Relaxed structures: MgZnO2

The outermost plane of Zn on both faces of a (11-20) film of MgZnO2 was replaced by Cu, Sn or Hg. The film has 20 atoms in its cell. They relaxed, at the in-plane lattice that an earlier step gave it.

A (11-20) film of MgZnO2, about 8 Å thick ({110} on the underlying cubic axes), relaxed in PBEsol (GPAW):
20
Lattice="5.559 0 0 -1.8818 5.2765 0 0 0 19.4686" pbc="T T F"
O 4.594 0.708 6.529
O 0.832 3.316 6.506
Mg -0.905 2.583 6.608
Zn 1.099 5.126 6.774
Mg 5.55 0.021 8.088
O 1.836 0.689 8.127
Zn 1.8 2.658 8.083
O 3.655 3.33 8.099
Zn 2.8 0.018 9.734
O 4.649 0.682 9.734
Mg 4.553 2.653 9.734
O 0.868 3.315 9.734
O 1.836 0.689 11.342
Mg 5.55 0.021 11.381
Zn 1.8 2.658 11.386
O 3.655 3.33 11.37
Zn 1.099 5.126 12.694
O 4.594 0.708 12.94
Mg -0.905 2.583 12.861
O 0.832 3.316 12.962

A (11-20) film of MgZnO2, about 8 Å thick ({110} on the underlying cubic axes), with Cu for the outermost Zn, spin-polarized, relaxed in PBEsol (GPAW):
20
Lattice="5.559 0 0 -1.8818 5.2765 0 0 0 19.4692" pbc="T T F"
O 0.771 3.293 6.543
O 4.561 0.756 6.562
Mg 4.576 2.621 6.592
Cu 1.158 5.057 6.831
Mg 0.014 0.049 8.08
O 1.901 0.663 8.124
Zn 1.793 2.643 8.084
O 3.632 3.357 8.107
O 4.696 0.706 9.735
Mg 4.544 2.671 9.735
O 0.873 3.287 9.735
Zn 0.986 5.265 9.735
O 1.901 0.663 11.345
Mg 0.014 0.049 11.389
Zn 1.793 2.643 11.385
O 3.632 3.357 11.363
Cu 1.158 5.057 12.639
O 4.561 0.756 12.907
Mg 4.576 2.621 12.877
O 0.771 3.293 12.926

A (11-20) film of MgZnO2, about 8 Å thick ({110} on the underlying cubic axes), with Sn for the outermost Zn, relaxed in PBEsol (GPAW):
20
Lattice="5.559 0 0 -1.8818 5.2765 0 0 0 19.4692" pbc="T T F"
Sn 2.64 0.114 6.111
O 4.548 0.657 6.575
Mg -0.783 2.539 6.635
O 0.916 3.397 6.57
O 1.839 0.654 8.089
Zn 1.87 2.658 8.105
O 3.735 3.27 8.103
Mg 3.641 5.224 8.103
O 4.653 0.63 9.735
Mg 4.622 2.597 9.735
O 0.921 3.284 9.735
Zn 0.906 5.272 9.735
O 1.839 0.654 11.38
Zn 1.87 2.658 11.365
O 3.735 3.27 11.367
Mg 3.641 5.224 11.366
Mg -0.783 2.539 12.834
O 4.548 0.657 12.895
O 0.916 3.397 12.899
Sn 2.64 0.114 13.358

A (11-20) film of MgZnO2, about 8 Å thick ({110} on the underlying cubic axes), with Hg for the outermost Zn, relaxed in PBEsol (GPAW):
20
Lattice="5.559 0 0 -1.8818 5.2765 0 0 0 19.4692" pbc="T T F"
Hg 1.454 4.828 6.297
O 4.784 0.878 6.416
O 0.715 3.008 6.436
Mg 4.43 2.7 6.606
Mg 0.028 0.16 8.11
O 1.891 0.674 8.134
O 3.52 3.456 8.105
Zn 1.715 2.577 8.156
Zn 2.815 0.055 9.735
O 4.648 0.806 9.735
Mg 4.46 2.765 9.735
O 0.796 3.345 9.735
O 1.891 0.674 11.335
Zn 1.715 2.577 11.313
Mg 0.028 0.16 11.359
O 3.52 3.456 11.364
Mg 4.43 2.7 12.864
O 0.715 3.008 13.034
O 4.784 0.878 13.054
Hg 1.454 4.828 13.172
